Relaxed structures: HfZrSi2O8

Shear strain was applied to HfZrSi2O8 between [110] and [001]. The strain is the decrease of the right angle between them, in hundredths of a radian. Only the atoms relaxed in the strained cells.

HfZrSi2O8 (I-4m2), +2.25% shear strain between [110] and [001], relaxed in PBE (GPAW):
{"group": "C2", "cell": {"a": 6.03, "b": 9.427, "c": 5.538, "beta": 121.69}, "sites": [["Hf", "2b", 0, 0.2503, 0.5], ["O", "4c", 0.0886, 0.4081, 0.8139], ["O", "4c", 0.0897, 0.8416, 0.3144], ["O", "4c", 0.2265, 0.1575, 0.3172], ["O", "4c", 0.227, 0.0928, 0.8167], ["Si", "2a", 0, 0.5015, 0], ["Si", "2b", 0, 0.7485, 0.5], ["Zr", "2a", 0, 0.9996, 0]]}

HfZrSi2O8 (I-4m2), +4.5% shear strain between [110] and [001], relaxed in PBE (GPAW):
{"group": "C2", "cell": {"a": 6.031, "b": 9.427, "c": 5.481, "beta": 120.76}, "sites": [["Hf", "2b", 0, 0.2505, 0.5], ["O", "4c", 0.0879, 0.4086, 0.8122], ["O", "4c", 0.089, 0.8412, 0.3128], ["O", "4c", 0.2273, 0.1572, 0.3185], ["O", "4c", 0.2278, 0.0932, 0.818], ["Si", "2a", 0, 0.503, 0], ["Si", "2b", 0, 0.7469, 0.5], ["Zr", "2a", 0, 0.9992, 0]]}

HfZrSi2O8 (I-4m2), +6.75% shear strain between [110] and [001], relaxed in PBE (GPAW):
{"group": "C2", "cell": {"a": 6.033, "b": 9.427, "c": 5.425, "beta": 119.83}, "sites": [["Hf", "2b", 0, 0.2508, 0.5], ["O", "4c", 0.0871, 0.4091, 0.8105], ["O", "4c", 0.0881, 0.8407, 0.311], ["O", "4c", 0.2282, 0.1568, 0.3196], ["O", "4c", 0.2287, 0.0936, 0.8192], ["Si", "2a", 0, 0.5045, 0], ["Si", "2b", 0, 0.7454, 0.5], ["Zr", "2a", 0, 0.9988, 0]]}
